Relaxed structures: ScAuH2F2

Hydrostatic pressure was applied to ScAuH2F2. The atoms and the lattice relaxed at each pressure.

ScAuH2F2 (R3m), at 1.5 GPa, relaxed in PBE+D3(BJ) (VASP):
{"group": "R3m", "cell": {"a": 3.282, "c": 24.997}, "sites": [["Au", "3a", 0, 0, 0.4751], ["F", "3a", 0, 0, 0.3569], ["F", "3a", 0, 0, 0.91], ["H", "3a", 0, 0, 0.1392], ["H", "3a", 0, 0, 0.6355], ["Sc", "3a", 0, 0, 0.9833]]}

ScAuH2F2 (R3m), at 3 GPa, relaxed in PBE+D3(BJ) (VASP):
{"group": "R3m", "cell": {"a": 3.263, "c": 24.482}, "sites": [["Au", "3a", 0, 0, 0.4756], ["F", "3a", 0, 0, 0.358], ["F", "3a", 0, 0, 0.9088], ["H", "3a", 0, 0, 0.1391], ["H", "3a", 0, 0, 0.635], ["Sc", "3a", 0, 0, 0.9836]]}

ScAuH2F2 (R3m), at 4.5 GPa, relaxed in PBE+D3(BJ) (VASP):
{"group": "R3m", "cell": {"a": 3.244, "c": 24.099}, "sites": [["Au", "3a", 0, 0, 0.524], ["F", "3a", 0, 0, 0.0922], ["F", "3a", 0, 0, 0.6411], ["H", "3a", 0, 0, 0.3655], ["H", "3a", 0, 0, 0.861], ["Sc", "3a", 0, 0, 0.0162]]}
